Li4RuCoO6 (C2)

The starting structure is Materials Project mp-1222544.

Method
VASP relaxed the atoms and the lattice in PBE+U, with PBE PAW potentials (Li_sv, O, Co, Ru_pv), a 520 eV cutoff, Gaussian smearing of 0.05 eV, U = 3.32 eV on Co d and 5×4×4 k-points along the computed cell's own vectors. r2SCAN was run once at that geometry, with no U, from the same starting spins. The spins are collinear and spin–orbit coupling is left out, so no moment has an orbital part. An atom's moment is the part within a sphere round it, so the atoms' moments needn't add up to the cell's. In a test, a search of spin orders like the one below ended with antiparallel spins for three in four known antiferromagnets, and with parallel ones for seven in eight ferromagnets.

Computing times, on virtual CPUs of a shared Intel Xeon server
Method | k-points | Work | Runs | Total CPU time
PBE+U (VASP) | 5×4×4 | 1 cell of 24 atoms, relaxed | 23 | 9 h
r2SCAN (VASP) | 5×4×4 | 1 cell of 24 atoms, fixed geometry | 1 | 56 min
A total includes any relaxation, mostly from another method's geometry, and further runs for band edges, spin states, other properties or references, whose cells and meshes can differ.

The PBE+U formation energy is against the pure elements, each relaxed by the same method but with no U on Co. It includes the fitted corrections of Wang et al. (2021) that the Materials Project uses: −0.687 eV for each O and −1.638 eV for each Co. In a test on known compounds, such values lay typically 0.05 eV per atom from measured enthalpies, and over 0.18 in one case of ten. It doesn't show whether the crystal is stable against other compounds.

Structure
The crystal is monoclinic (C2). Its 24-atom cell in JSON:
{"lattice_angstrom": [[5.0254, 0.0, -0.0027], [0.8303, -4.3504, 4.7864], [-0.8303, -4.3504, -4.7864]], "species": ["Li", "Li", "Li", "Li", "Li", "Li", "Li", "Li", "O", "O", "O", "O", "O", "O", "O", "O", "O", "O", "O", "O", "Co", "Co", "Ru", "Ru"], "fractional": [[0.5, 0.8306, 0.8306], [0.5, 0.1566, 0.1566], [0.5, 0.508, 0.508], [0.25, 0.9175, 0.4175], [0.0, 0.3306, 0.3306], [0.0, 0.6566, 0.6566], [0.0, 0.008, 0.008], [0.75, 0.4175, 0.9175], [0.3578, 0.5304, 0.7993], [0.8929, 0.3547, 0.6277], [0.3865, 0.2093, 0.482], [0.1135, 0.982, 0.7093], [0.1422, 0.2993, 0.0304], [0.6071, 0.1277, 0.8547], [0.8578, 0.0304, 0.2993], [0.3929, 0.8547, 0.1277], [0.8865, 0.7093, 0.982], [0.6135, 0.482, 0.2093], [0.6422, 0.7993, 0.5304], [0.1071, 0.6277, 0.3547], [0.25, 0.2502, 0.7502], [0.75, 0.7502, 0.2502], [0.25, 0.5838, 0.0838], [0.75, 0.0838, 0.5838]]}

Spin moments in μB, in the same order of atoms:
PBE+U: 0.00 0.00 0.00 0.00 0.00 0.00 0.00 0.00 0.11 −0.12 −0.12 −0.12 0.11 −0.12 −0.11 0.12 0.12 0.12 −0.11 0.12 −0.03 0.03 1.90 −1.90
r2SCAN: 0.00 0.00 0.00 0.00 0.00 0.00 0.00 0.00 0.11 −0.11 −0.12 −0.12 0.11 −0.11 −0.11 0.11 0.12 0.12 −0.11 0.11 −0.03 0.03 2.00 −2.00

Results
Property | Method and value
Net spin moment of the 24-atom cell | PBE+U gives 0.00 μB, r2SCAN gives 0.00 μB
Formation energy | PBE+U gives −1.912 eV/atom
Volume | PBE+U gives 8.72 Å³ per atom

In PBE+U the state given has antiparallel spins that cancel, and a gap at the computed k-points. Its spins started with sizes of 2 μB on Ru. The cell was doubled to hold this order. The crystal was first relaxed from a start with parallel spins, and two other patterns of signs were then tried at that geometry. The lower lay 16 meV per atom of Ru below the first state, so it was relaxed in its turn and is the one given. The first had parallel spins, with a net moment of 6.00 μB for this cell. An order that wasn't tried may lie lower. The same was done from high starting moments on Co, which ended 40 meV per atom higher, with up to 3.1 μB on Co. The relaxation kept the symmetry of the atoms and their starting spins. Any distortions of under 0.02 Å were then averaged out.